Relaxed structures: In4GaAlSb6

The amount of Sn in In4GaAlSb6 was varied, by putting it in place of one In atom (site 1 of 4) in cells of 36, 24 and 12 atoms. In each cell the atoms and the lattice relaxed.

In4GaAlSb6 (C2), relaxed in PBEsol:
{"group": "C2", "cell": {"a": 8.085, "b": 24.058, "c": 3.147, "beta": 90.32}, "sites": [["Al", "2b", 0, 0.3306, 0.5], ["Ga", "2b", 0, 0.67, 0.5], ["In", "2a", 0, 0.1661, 0], ["In", "2a", 0, 0.4995, 0], ["In", "2a", 0, 0.833, 0], ["In", "2b", 0, 0.0002, 0.5], ["Sb", "4c", 0.2359, 0.4111, 0.7297], ["Sb", "4c", 0.2376, 0.5875, 0.2643], ["Sb", "4c", 0.2446, 0.2517, 0.2753]]}

In4GaAlSb6 (C2), relaxed in HSE06:
{"group": "C2", "cell": {"a": 8.073, "b": 24.156, "c": 3.202, "beta": 90.36}, "sites": [["Al", "2b", 0, 0.3309, 0.5], ["Ga", "2b", 0, 0.6696, 0.5], ["In", "2a", 0, 0.1662, 0], ["In", "2a", 0, 0.4995, 0], ["In", "2a", 0, 0.8327, 0], ["In", "2b", 0, 0.0004, 0.5], ["Sb", "4c", 0.2359, 0.4106, 0.7325], ["Sb", "4c", 0.2379, 0.5876, 0.262], ["Sb", "4c", 0.2435, 0.2522, 0.2758]]}

Sn substituting for In (site 1 of 4) in In4GaAlSb6 (C2), 8.33% Sn, relaxed in r2SCAN (doubtful: the cells may differ in a second way, such as a distortion that only some of them made, so their differences needn't come from the stated change):
36
Lattice="-8.146 0 -3.1977 0.0157 0 9.5521 -4.0652 12.2197 3.1772" pbc="T T T"
Sb -6.017 2.171 -0.864
In -4.07 0.023 -0.007
In -8.136 4.09 0.007
Sb -2.124 2.171 0.85
Sb -10.065 10.065 0.827
Sb -6.069 6.101 0.873
Al -4.07 4.142 1.53
Ga -8.139 8.1 1.748
Sb -5.959 2.153 2.317
Sb -2.071 6.055 2.309
Sb -6.151 10.131 2.344
Sn -8.136 4.082 3.17
In -4.047 8.17 3.167
Sb -2.134 2.148 4.028
Sb -5.99 6.05 4.044
Sb -10.12 10.131 3.997
Ga -8.132 8.1 4.593
Al -4.063 4.09 4.769
In -4.063 12.182 4.769
Sb -5.991 2.148 5.51
Sb -2.135 6.05 5.494
Sb -6.206 10.065 5.514
In -8.135 4.09 6.334
In -4.078 8.17 6.372
In -8.114 12.211 6.353
Sb -2.166 2.153 7.222
Sb -6.054 6.055 7.23
Sb -10.064 10.079 7.172
Ga -8.128 8.086 7.946
In -12.18 12.215 7.92
Al -4.055 4.142 8.008
In -4.075 12.215 7.973
Sb -2.056 6.101 8.666
Sb -6.192 10.079 8.721
In -4.055 8.164 9.545
In -8.142 12.211 9.54

Sn substituting for In (site 1 of 4) in In4GaAlSb6 (C2), 8.33% Sn, relaxed in PBEsol (doubtful: the cells may differ in a second way, such as a distortion that only some of them made, so their differences needn't come from the stated change):
36
Lattice="-8.0812 0 -3.1521 0.017 0 9.4124 -4.0321 12.1218 3.1302" pbc="T T T"
Sb -5.96 2.142 -0.859
In -4.038 0.012 -0.007
In -8.073 4.045 -0.01
Sb -2.115 2.142 0.844
Sb -6.014 6.038 0.845
Sb -9.998 10.003 0.814
Al -4.033 4.109 1.544
Ga -8.07 8.013 1.59
Sb -5.923 2.126 2.279
Sb -2.05 6.025 2.28
Sb -6.133 10.021 2.301
Sn -8.07 4.049 3.123
In -4.018 8.113 3.121
Sb -10.006 10.021 3.945
Sb -2.115 2.133 3.982
Sb -5.976 6.039 3.98
Al -4.029 4.09 4.699
Ga -8.07 8.013 4.656
In -4.029 12.103 4.699
Sb -5.944 2.133 5.416
Sb -2.082 6.039 5.418
Sb -6.142 10.003 5.432
In -8.067 4.045 6.256
In -4.04 8.113 6.277
In -8.051 12.117 6.263
Sb -2.135 2.126 7.119
Sb -6.008 6.025 7.118
Sb -9.985 10.002 7.078
Ga -8.061 8.009 7.829
In -4.027 12.11 7.844
Al -4.026 4.109 7.854
Sb -2.045 6.038 8.553
Sb -6.138 10.002 8.58
In -4.021 8.102 9.405
In -8.071 12.117 9.395
In -4.014 12.11 10.967

Sn substituting for In (site 1 of 4) in In4GaAlSb6 (C2), 8.33% Sn, relaxed in HSE06 (doubtful: the cells may differ in a second way, such as a distortion that only some of them made, so their differences needn't come from the stated change):
36
Lattice="-8.1178 0 -3.1862 0.0167 0 9.515 -4.0505 12.1802 3.1644" pbc="T T T"
Sb -5.985 2.173 -0.861
In -4.056 0.024 -0.007
In -8.106 4.072 0.005
Sb -2.127 2.173 0.846
Sb -10.034 10.042 0.815
Sb -6.029 6.064 0.855
Al -4.052 4.13 1.55
Ga -8.108 8.06 1.692
Sb -5.936 2.151 2.311
Sb -2.069 6.032 2.313
Sb -6.139 10.091 2.339
Sn -8.107 4.07 3.157
In -4.035 8.149 3.156
Sb -2.13 2.148 4.013
Sb -5.968 6.031 4.016
Sb -10.074 10.091 3.976
Ga -8.105 8.06 4.623
Al -4.048 4.083 4.75
In -4.048 12.15 4.75
Sb -5.966 2.148 5.487
Sb -2.127 6.031 5.485
Sb -6.179 10.042 5.499
In -8.107 4.072 6.31
In -4.06 8.149 6.345
In -8.086 12.175 6.328
Sb -10.028 10.048 7.14
Sb -2.16 2.151 7.189
Sb -6.026 6.032 7.188
Ga -8.098 8.054 7.915
In -12.142 12.175 7.891
In -4.054 12.175 7.939
Al -4.043 4.13 7.95
Sb -2.066 6.064 8.645
Sb -6.168 10.048 8.689
In -4.039 8.141 9.508
In -8.11 12.175 9.502

Sn substituting for In (site 1 of 4) in In4GaAlSb6 (C2), 12.5% Sn, relaxed in r2SCAN (doubtful: the cells may differ in a second way, such as a distortion that only some of them made, so their differences needn't come from the stated change):
24
Lattice="-0.0207 0 -6.5041 8.1094 0 0.0268 4.0547 -12.1228 0.0134" pbc="T T T"
Sb 9.996 -10.018 -5.643
Sb 6.072 -5.995 -5.645
Sb 2.175 -2.187 -5.478
Al 8.039 -8.026 -5.084
In 4.071 -12.11 -4.89
Ga 4.077 -4.138 -4.573
Sb 6.182 -9.922 -4.154
Sb 10.008 -6.191 -4.222
Sb 6.036 -2.072 -3.962
In 8.099 -12.033 -3.225
In 4.044 -8.044 -3.239
In 8.099 -4.126 -3.225
Sb 2.052 -2.072 -2.515
Sb 10.016 -9.922 -2.297
Sb 6.19 -6.191 -2.228
Ga 4.011 -4.138 -1.904
In 12.127 -12.11 -1.561
Al 8.16 -8.026 -1.367
Sb 5.914 -2.187 -1
Sb 6.202 -10.018 -0.807
Sb 2.016 -5.995 -0.832
Sn 4.055 -8.08 0.013
In 8.109 -3.928 0.027
In 4.055 -0.065 0.013

Sn substituting for In (site 1 of 4) in In4GaAlSb6 (C2), 12.5% Sn, relaxed in PBEsol (doubtful: the cells may differ in a second way, such as a distortion that only some of them made, so their differences needn't come from the stated change):
24
Lattice="-0.008 0 -6.323 8.0738 0 0.0104 4.0369 -12.03 0.0052" pbc="T T T"
Sb 9.971 -9.933 -5.459
Sb 6.054 -5.97 -5.452
Sb 2.154 -2.142 -5.447
Al 8.027 -7.955 -4.867
In 0.04 -0.007 -4.747
Ga 4.013 -4.099 -4.54
Sb 6.178 -9.873 -4.007
Sb 9.982 -6.109 -4.033
Sb 5.98 -2.076 -4.013
In 8.07 -12.021 -3.151
In 4.033 -8.004 -3.156
In 8.07 -3.997 -3.151
Sb 9.962 -9.873 -2.296
Sb 6.157 -6.109 -2.27
Sb 2.086 -2.076 -2.299
Ga 4.053 -4.099 -1.772
In 8.026 -0.007 -1.565
Al 8.113 -7.955 -1.435
Sb 2.012 -5.97 -0.861
Sb 5.912 -2.142 -0.865
Sb 6.169 -9.933 -0.843
Sn 4.037 -8.013 0.005
In 8.074 -3.953 0.01
In 4.037 -0.014 0.005

Sn substituting for In (site 1 of 4) in In4GaAlSb6 (C2), 12.5% Sn, relaxed in HSE06 (doubtful: the cells may differ in a second way, such as a distortion that only some of them made, so their differences needn't come from the stated change):
24
Lattice="-0.0189 0 -6.4439 8.1027 0 0.0243 4.0514 -12.0967 0.0122" pbc="T T T"
Sb 9.977 -9.977 -5.588
Sb 6.091 -6.003 -5.613
Sb 2.177 -2.177 -5.441
Al 8.032 -8.007 -4.986
In 4.057 -12.084 -4.843
Ga 4.079 -4.14 -4.576
Sb 10 -6.174 -4.163
Sb 6.177 -9.903 -4.1
Sb 6.025 -2.076 -3.934
In 8.093 -12.016 -3.198
In 4.042 -8.028 -3.21
In 8.093 -4.109 -3.198
Sb 2.059 -2.076 -2.485
Sb 10.009 -9.903 -2.295
Sb 6.187 -6.174 -2.232
Ga 4.005 -4.14 -1.843
In 12.13 -12.084 -1.552
Al 8.155 -8.007 -1.409
Sb 5.907 -2.177 -0.979
Sb 6.21 -9.977 -0.807
Sb 10.096 -6.003 -0.782
Sn 4.051 -8.065 0.012
In 8.103 -3.908 0.024
In 4.051 -0.05 0.012

Sn substituting for In (site 1 of 4) in In4GaAlSb6 (C2), 25% Sn, relaxed in r2SCAN:
12
Lattice="-0.0051 0 -3.2303 8.1123 0 0.0134 4.0562 -12.1224 0.0067" pbc="T T T"
Sb 10 -9.98 -2.367
Sb 2.124 -2.126 -2.376
Sb 6.156 -6.083 -2.338
Al 8.11 -8.026 -1.602
Ga 4.054 -4.103 -1.608
In 8.11 -0.012 -1.602
Sb 10.063 -6.083 -0.865
Sb 6.22 -9.98 -0.836
Sb 5.983 -2.126 -0.841
Sn 4.056 -8.069 0.007
In 8.112 -4.005 0.013
In 4.056 -0.018 0.007

Sn substituting for In (site 1 of 4) in In4GaAlSb6 (C2), 25% Sn, relaxed in PBEsol:
12
Lattice="-0.005 0 -3.1657 8.0674 0 0.013 4.0337 -12.061 0.0065" pbc="T T T"
Sb 9.949 -9.937 -2.303
Sb 6.113 -6.043 -2.302
Sb 2.124 -2.115 -2.317
Al 8.065 -7.976 -1.57
Ga 4.031 -4.109 -1.576
In 8.065 -0.016 -1.57
Sb 6.181 -9.937 -0.836
Sb 10.016 -6.043 -0.838
Sb 5.939 -2.115 -0.835
Sn 4.034 -8.034 0.007
In 8.067 -3.971 0.013
In 4.034 -0.009 0.006

Sn substituting for In (site 1 of 4) in In4GaAlSb6 (C2), 25% Sn, relaxed in HSE06:
12
Lattice="-0.0065 0 -3.217 8.0859 0 0.017 4.0429 -12.0775 0.0085" pbc="T T T"
Sb 9.964 -9.935 -2.351
Sb 2.124 -2.122 -2.366
Sb 6.144 -6.065 -2.332
Al 8.083 -7.995 -1.592
Ga 4.04 -4.104 -1.6
In 8.083 -0.013 -1.592
Sb 10.022 -6.065 -0.851
Sb 6.202 -9.935 -0.833
Sb 5.955 -2.122 -0.834
Sn 4.043 -8.039 0.008
In 8.086 -3.982 0.017
In 4.043 -0.011 0.008
